Relaxed structures: VP2O7

In VP2O7, one V atom in 4 was replaced by Fe, Nb or Ta. All runs used one cell of 40 atoms, in which the atoms and the lattice relaxed.

VP2O7 (C2/c), spin-polarized, relaxed in PBEsol:
{"group": "C2/c", "cell": {"a": 15.184, "b": 4.203, "c": 9.609, "beta": 126.8}, "sites": [["O", "4e", 0, 0.3717, 0.25], ["O", "8f", 0.0888, 0.1649, 0.6677], ["O", "8f", 0.132, 0.1533, 0.9854], ["O", "8f", 0.2377, 0.2457, 0.3089], ["P", "8f", 0.1702, 0.0045, 0.6526], ["V", "4e", 0, 0.25, 0.75]]}

VP2O7 (C2/c), spin-polarized, relaxed in r2SCAN:
{"group": "C2/c", "cell": {"a": 15.089, "b": 4.172, "c": 9.554, "beta": 126.43}, "sites": [["O", "4e", 0, 0.3648, 0.25], ["O", "8f", 0.0884, 0.1682, 0.6638], ["O", "8f", 0.1337, 0.1551, 0.9856], ["O", "8f", 0.2363, 0.2464, 0.3073], ["P", "8f", 0.1707, 0.0046, 0.6515], ["V", "4e", 0, 0.2544, 0.75]]}

Fe substituting for V in VP2O7 (C2/c), 1 in 4, spin-polarized, relaxed in PBEsol:
40
Lattice="7.6229 2.1054 -0.0251 -1.8579 -2.1055 -7.7138 0.0033 8.4101 0.0025" pbc="T T T"
O 3.708 4.879 -7.679
O 3.709 0.665 -7.62
P -0.148 2.078 -6.538
P -0.143 6.343 -6.527
O -1.443 -1.36 -6.392
O -1.454 2.783 -6.407
O 1.028 3.129 -6.244
O 1.077 7.339 -6.205
Fe 4.33 1.23 -5.798
O 4.314 2.988 -5.816
V 4.314 4.957 -5.815
O 4.326 6.559 -5.796
O -0.022 1.024 -5.351
O -0.033 5.241 -5.357
O 2.488 0.732 -5.168
O 2.457 4.897 -5.207
P 1.146 4.203 -5.063
P 1.198 0.014 -5.034
O 4.944 0.702 -3.961
O 4.936 4.849 -3.954
O 0.806 3.564 -3.748
O 0.825 7.78 -3.725
P 4.596 4.155 -2.675
P 4.597 8.415 -2.693
O 3.256 3.509 -2.534
O 5.748 7.314 -2.452
O 3.261 7.757 -2.535
O 5.763 3.101 -2.41
O 1.429 1.587 -1.944
V 1.436 3.17 -1.943
O 1.461 5.807 -1.92
V 1.454 7.394 -1.92
O 4.747 5.208 -1.476
O 7.246 5.634 -1.376
O 4.769 9.411 -1.445
O 7.264 9.839 -1.328
P 5.921 2.079 -1.173
P 5.907 6.285 -1.241
O 2.065 3.547 -0.136
O 2.086 7.799 -0.119

Fe substituting for V in VP2O7 (C2/c), 1 in 4, spin-polarized, relaxed in r2SCAN:
40
Lattice="7.5609 2.0832 0.0052 -1.8737 -2.082 -7.7071 0.002 8.3259 0.0001" pbc="T T T"
O 3.607 0.666 -7.591
O 3.617 4.844 -7.627
P -0.158 2.066 -6.53
P -0.152 6.287 -6.54
O -1.45 -1.338 -6.432
O -1.465 2.777 -6.42
O 1 3.122 -6.227
O 1.045 7.293 -6.206
Fe 4.272 1.206 -5.774
O 4.259 2.984 -5.783
V 4.257 4.909 -5.781
O 4.267 6.511 -5.77
O -0.051 1.037 -5.333
O -0.053 5.216 -5.349
O 2.418 4.864 -5.152
O 2.438 0.736 -5.116
P 1.151 0.017 -5.01
P 1.101 4.172 -5.036
O 4.932 0.684 -3.952
O 4.907 4.827 -3.935
O 0.746 3.522 -3.746
O 0.767 7.676 -3.734
P 4.562 4.125 -2.663
P 4.562 8.329 -2.69
O 3.243 3.459 -2.571
O 3.251 7.643 -2.575
O 5.734 3.1 -2.366
O 5.726 7.266 -2.388
O 1.412 1.531 -1.936
V 1.416 3.115 -1.931
O 1.436 5.676 -1.914
V 1.432 7.267 -1.919
O 4.683 1.02 -1.463
O 4.672 5.183 -1.473
O 7.156 5.553 -1.28
O 7.168 9.712 -1.262
P 5.841 6.229 -1.194
P 5.85 2.061 -1.144
O 2.078 3.5 -0.111
O 2.105 7.698 -0.109

Nb substituting for V in VP2O7 (C2/c), 1 in 4, spin-polarized, relaxed in PBEsol:
40
Lattice="7.7121 2.0487 -0.0025 -1.9032 -2.0468 -7.7896 -0.0008 8.1981 -0.0027" pbc="T T T"
O 3.723 0.697 -7.773
O 3.742 4.746 -7.688
P -0.192 2.081 -6.595
P -0.119 6.149 -6.621
O -1.436 -1.35 -6.502
O -1.484 2.803 -6.448
O 1.04 3.066 -6.291
O 1.057 7.193 -6.312
O 4.333 6.734 -5.864
Nb 4.359 1.022 -5.848
O 4.376 2.761 -5.823
V 4.352 5.105 -5.841
O -0.08 1.026 -5.38
O -0.018 5.134 -5.393
O 2.43 0.74 -5.192
O 2.489 4.812 -5.227
P 1.124 0.02 -5.077
P 1.186 4.11 -5.081
O 4.953 4.813 -3.977
O 5.014 0.624 -3.945
O 0.825 3.454 -3.785
O 0.795 7.532 -3.795
P 4.613 4.093 -2.712
P 4.643 8.134 -2.664
O 3.302 3.402 -2.567
O 3.319 7.464 -2.568
O 5.813 3.038 -2.486
O 5.849 7.124 -2.398
O 1.468 1.481 -1.953
V 1.453 7.184 -1.956
V 1.451 3.086 -1.944
O 1.436 5.582 -1.947
O 4.784 0.987 -1.464
O 4.787 5.077 -1.457
O 7.305 9.559 -1.356
P 5.982 2.032 -1.258
O 7.305 5.404 -1.317
P 5.995 6.096 -1.172
O 2.058 3.453 -0.095
O 2.126 7.531 -0.123

Nb substituting for V in VP2O7 (C2/c), 1 in 4, spin-polarized, relaxed in r2SCAN:
40
Lattice="7.6276 2.0679 0.0019 -1.8867 -2.0661 -7.7775 -0.0009 8.2751 -0.0027" pbc="T T T"
O 3.615 0.682 -7.756
O 3.651 4.79 -7.676
O -1.407 -1.374 -6.552
P -0.173 2.081 -6.588
P -0.1 6.204 -6.627
O -1.46 2.803 -6.471
O 1.059 7.24 -6.268
O 1.033 3.073 -6.247
Nb 4.312 1.114 -5.837
O 4.327 2.853 -5.81
V 4.3 5.134 -5.825
O 4.286 6.741 -5.848
O -0.091 1.011 -5.399
O -0.034 5.164 -5.423
O 2.444 4.839 -5.18
P 1.097 0.006 -5.055
O 2.39 0.728 -5.127
P 1.143 4.141 -5.065
O 4.937 4.853 -3.957
O 5.021 0.613 -3.944
O 0.763 3.506 -3.771
O 0.736 7.606 -3.782
P 4.58 4.136 -2.705
P 4.612 8.218 -2.68
O 3.265 3.459 -2.589
O 3.285 7.561 -2.606
O 5.749 3.07 -2.455
O 5.783 7.188 -2.373
O 1.447 1.509 -1.954
V 1.438 7.236 -1.953
V 1.431 3.1 -1.939
O 1.421 5.648 -1.937
O 4.73 0.994 -1.488
O 4.73 5.127 -1.464
O 7.22 5.482 -1.273
O 7.222 9.675 -1.317
P 5.895 2.055 -1.237
P 5.906 6.162 -1.159
O 2.078 3.492 -0.098
O 2.16 7.617 -0.133

Ta substituting for V in VP2O7 (C2/c), 1 in 4, spin-polarized, relaxed in PBEsol:
40
Lattice="7.7926 1.9608 0.0608 -1.9863 -1.9604 -7.8596 0.0006 7.8408 -0.0001" pbc="T T T"
O 3.783 0.718 -7.785
O 3.763 4.631 -7.748
P -0.246 2.006 -6.659
P -0.203 5.86 -6.639
O -1.511 -1.241 -6.48
O -1.527 2.741 -6.511
O 1.022 2.949 -6.366
O 1.005 6.876 -6.377
Ta 4.35 0.819 -5.85
O 4.343 6.585 -5.857
O 4.365 2.643 -5.843
V 4.357 4.812 -5.85
O -0.115 0.998 -5.397
O -0.081 4.907 -5.375
O 2.417 0.744 -5.28
O 2.454 4.676 -5.249
P 1.102 0.018 -5.117
P 1.18 3.927 -5.102
O 4.922 0.69 -3.919
O 4.948 4.661 -3.946
O 0.859 3.223 -3.823
O 0.836 7.174 -3.826
P 4.634 3.927 -2.688
P 4.646 7.786 -2.63
O 5.887 2.923 -2.453
O 3.35 3.188 -2.54
O 3.344 7.088 -2.528
O 5.904 6.841 -2.415
O 1.44 5.257 -1.958
V 1.447 6.886 -1.952
O 1.465 1.324 -1.941
V 1.459 2.958 -1.947
O 4.794 0.967 -1.407
O 4.812 4.877 -1.406
O 7.356 5.127 -1.296
O 7.346 9.07 -1.31
P 6.05 1.942 -1.217
P 6.064 5.85 -1.143
O 2.06 3.25 -0.073
O 2.056 7.147 -0.075

Ta substituting for V in VP2O7 (C2/c), 1 in 4, spin-polarized, relaxed in r2SCAN:
40
Lattice="7.7139 1.9937 0.0439 -1.9498 -1.9923 -7.8179 0.0011 7.9704 -0.0008" pbc="T T T"
O 3.708 0.722 -7.767
O 3.682 4.647 -7.709
P -0.193 2.055 -6.649
O -1.459 2.798 -6.559
P -0.174 5.961 -6.616
O -1.466 -1.256 -6.504
O 1.051 2.999 -6.296
O 1.013 6.98 -6.312
Ta 4.317 0.788 -5.829
O 4.331 2.612 -5.816
V 4.326 4.892 -5.834
O 4.312 6.758 -5.846
O -0.108 1.016 -5.417
O -0.094 4.979 -5.384
O 2.383 0.752 -5.203
P 1.078 0.025 -5.087
P 1.154 4.005 -5.058
O 2.404 4.776 -5.148
O 4.965 4.692 -3.952
O 4.938 0.678 -3.898
O 0.793 3.309 -3.786
O 0.771 7.332 -3.796
P 4.613 3.974 -2.706
O 3.31 3.275 -2.579
P 4.624 7.91 -2.632
O 3.308 7.243 -2.549
O 5.821 2.944 -2.444
O 5.84 6.934 -2.387
O 1.425 5.378 -1.957
O 1.461 1.375 -1.93
V 1.452 2.976 -1.941
V 1.434 6.971 -1.946
O 4.762 0.961 -1.417
O 4.776 4.933 -1.442
O 7.296 5.244 -1.272
O 7.285 9.26 -1.286
P 5.974 1.97 -1.211
P 5.986 5.927 -1.14
O 2.12 3.346 -0.101
O 2.086 7.296 -0.091
